Relaxed structures: In8Se7S

The amount of Cd in In8Se7S was varied, by putting it in place of one In atom (site 4 of 8) in cells of 32 and 16 atoms. In each cell the atoms and the lattice relaxed.

In8Se7S (Pm), relaxed in PBE+D3(BJ) (VASP):
{"group": "Pm", "cell": {"a": 6.949, "b": 4.015, "c": 16.709, "beta": 90.02}, "sites": [["In", "1a", 0.3341, 0, 0.3317], ["In", "1a", 0.3378, 0, 0.1645], ["In", "1a", 0.667, 0, 0.6674], ["In", "1a", 0.6672, 0, 0.8345], ["In", "1b", 0.1661, 0.5, 0.8345], ["In", "1b", 0.1663, 0.5, 0.6674], ["In", "1b", 0.8297, 0.5, 0.1636], ["In", "1b", 0.832, 0.5, 0.331], ["S", "1a", 0.6667, 0, 0.0965], ["Se", "1a", 0.3332, 0, 0.5897], ["Se", "1a", 0.3337, 0, 0.9118], ["Se", "1a", 0.6673, 0, 0.4095], ["Se", "1b", 0.1658, 0.5, 0.4086], ["Se", "1b", 0.1672, 0.5, 0.0875], ["Se", "1b", 0.8329, 0.5, 0.9125], ["Se", "1b", 0.8331, 0.5, 0.5895]]}

Cd substituting for In (site 4 of 8) in In8Se7S (Pm), 6.25% Cd, relaxed in r2SCAN+D3(BJ) (VASP):
32
Lattice="-6.974 4.027 0.0023 6.974 4.027 -0.0023 0.0056 -4.027 -16.6001" pbc="T T T"
Se -1.177 -2.014 -15.117
Se -4.638 -0.013 -15.097
Se 2.336 0.013 -15.099
Se -1.157 2.014 -15.062
Cd 1.159 -2.014 -13.881
In -2.335 -0.034 -13.886
In 4.639 0.034 -13.888
In 1.203 2.014 -13.877
In 1.167 -2.014 -11.131
In -2.326 -0.015 -11.092
In 4.648 0.015 -11.094
In 1.186 2.014 -11.086
Se -1.157 2.014 -9.855
Se 2.332 -0.004 -9.821
Se 5.82 2.014 -9.821
Se 2.332 4.031 -9.821
Se -2.323 0 -6.76
Se -2.323 4.027 -6.76
Se -5.817 2.014 -6.744
Se 1.157 2.014 -6.747
In -1.17 2.014 -5.491
In -4.645 4.027 -5.497
In 2.329 4.027 -5.499
In -1.17 6.041 -5.493
In -1.189 2.014 -2.692
In -4.619 4.028 -2.707
In 2.355 4.026 -2.71
In -1.188 6.041 -2.698
S -2.324 4.029 -1.617
S 4.65 4.025 -1.619
Se 1.166 2.014 -1.471
Se 1.165 6.041 -1.471

Cd substituting for In (site 4 of 8) in In8Se7S (Pm), 6.25% Cd, relaxed in PBE+D3(BJ) (VASP):
32
Lattice="-6.9922 4.0373 0.0047 6.9922 4.0373 -0.0047 0.0114 -4.0373 -16.4461" pbc="T T T"
Se -1.175 -2.019 -15.027
Se -4.651 -0.011 -15.002
Se 2.341 0.011 -15.007
Se -1.156 2.019 -14.969
Cd 1.163 -2.019 -13.767
In -2.339 -0.034 -13.771
In 4.653 0.034 -13.776
In 1.21 2.019 -13.756
In 1.175 -2.019 -11.017
In -2.328 -0.017 -10.97
In 4.664 0.017 -10.974
In 1.196 2.019 -10.958
Se 2.344 -0.006 -9.674
Se -1.157 2.019 -9.711
Se 5.841 2.019 -9.678
Se 2.344 4.044 -9.674
Se -2.326 0 -6.751
Se -2.326 4.038 -6.751
Se -5.831 2.019 -6.732
Se 1.161 2.019 -6.738
In -1.172 2.019 -5.456
In 5.82 2.019 -5.463
In -4.653 4.037 -5.465
In 2.339 4.037 -5.47
In -4.627 4.038 -2.668
In 2.365 4.036 -2.673
In -1.189 6.056 -2.655
In -1.191 2.019 -2.649
S -2.328 4.04 -1.557
S 4.664 4.035 -1.562
Se 1.173 2.019 -1.409
Se 1.172 6.056 -1.41

Cd substituting for In (site 4 of 8) in In8Se7S (Pm), 12.5% Cd, relaxed in r2SCAN+D3(BJ) (VASP):
16
Lattice="0 -4.0513 0 -7.0093 0 0.0027 0.0068 0 -16.4641" pbc="T T T"
Se -1.207 -2.026 -14.969
Se -4.681 0 -14.908
Cd -5.861 -2.026 -13.805
In -2.36 0 -13.812
In -5.83 -2.026 -11.018
In -2.316 0 -11.026
Se -1.162 -2.026 -9.761
Se -4.655 0 -9.773
Se -5.834 -2.026 -6.689
Se -2.324 0 -6.708
In -1.166 -2.026 -5.446
In -4.656 0 -5.449
In -4.632 0 -2.66
In -1.185 -2.026 -2.648
S -2.326 0 -1.584
Se -5.826 -2.026 -1.434

Cd substituting for In (site 4 of 8) in In8Se7S (Pm), 12.5% Cd, relaxed in PBE+D3(BJ) (VASP):
16
Lattice="0 -4.0617 0 -7.0249 0 0.0081 0.0196 0 -16.3157" pbc="T T T"
Se -1.191 -2.031 -14.877
Se -4.688 0 -14.82
Cd -5.859 -2.031 -13.68
In -2.357 0 -13.706
In -5.833 -2.031 -10.895
In -2.317 0 -10.91
Se -1.159 -2.031 -9.623
Se -4.655 0 -9.622
Se -5.849 -2.031 -6.678
Se -2.328 0 -6.703
In -1.17 -2.031 -5.412
In -4.665 0 -5.417
In -1.182 -2.031 -2.605
In -4.635 0 -2.621
S -2.325 0 -1.522
Se -5.83 -2.031 -1.368
